Computed properties of Sn2Ge2Si3 (R3m)

The starting structure is that of Ge (Fd-3m), with 3/7 of the Ge replaced by Si and 2/7 of the Ge replaced by Sn in one ordered arrangement.

r2SCAN: meta-GGA DFT (VASP), gave the structure
SevenNet-l3i5: machine-learned potential, relaxed for itself
BEEF-vdW: plane-wave DFT (VASP), relaxed for itself

Computing times, on virtual CPUs of a shared Intel Xeon server
Method | k-points | One run
r2SCAN (VASP) | 7×7×7 | 4.2 min on 8 CPUs
BEEF-vdW (VASP) | 7×7×7 | 3.3 min on 16 CPUs
SCAN (VASP) | 7×7×7 | 5.7 min on 8 CPUs
HSE06 (VASP) | 4×4×4 | 48 min on 16 CPUs
SevenNet-l3i5 | n/a | under 1 s on 1 CPU
One run is the wall time to compute the 14-atom cell from scratch, at fixed geometry with those k-points, plus any analysis of its bands, orbitals and charges, which differs between methods.

BEEF-vdW is a GGA with nonlocal correlation for dispersion forces, fitted with surface chemistry in mind.

The crystal is trigonal (R3m). Its primitive cell in POSCAR format:
Sn2Ge2Si3
1.0
2.0614 -3.5704 0
2.0614 3.5704 0
-2.0614 1.1901 23.5991
Si Ge Sn
6 4 4
Direct
0.0121 0.0061 0.0182
0.7775 0.8888 0.6663
0.2753 0.1377 0.413
0.9224 0.4612 0.3837
0.8559 0.428 0.2839
0.0783 0.0392 0.1175
0.5783 0.2891 0.8674
0.7102 0.8551 0.5653
0.5021 0.751 0.2531
0.4323 0.7162 0.1485
0.6527 0.3263 0.979
0.217 0.6085 0.8255
0.1371 0.5685 0.7056
0.3488 0.1744 0.5233

Formation energy (eV/atom): r2SCAN gives 0.113, SevenNet-l3i5 gives 0.100, BEEF-vdW gives 0.130
Volume per atom (Å³): r2SCAN gives 24.81, SevenNet-l3i5 gives 25.27, BEEF-vdW gives 25.85
Bulk modulus (GPa): SevenNet-l3i5 gives 62

It has no band gap in r2SCAN.

At 0 K, SevenNet-l3i5 finds no imaginary vibration in a supercell of 56 atoms. In r2SCAN it is unstable against its elements.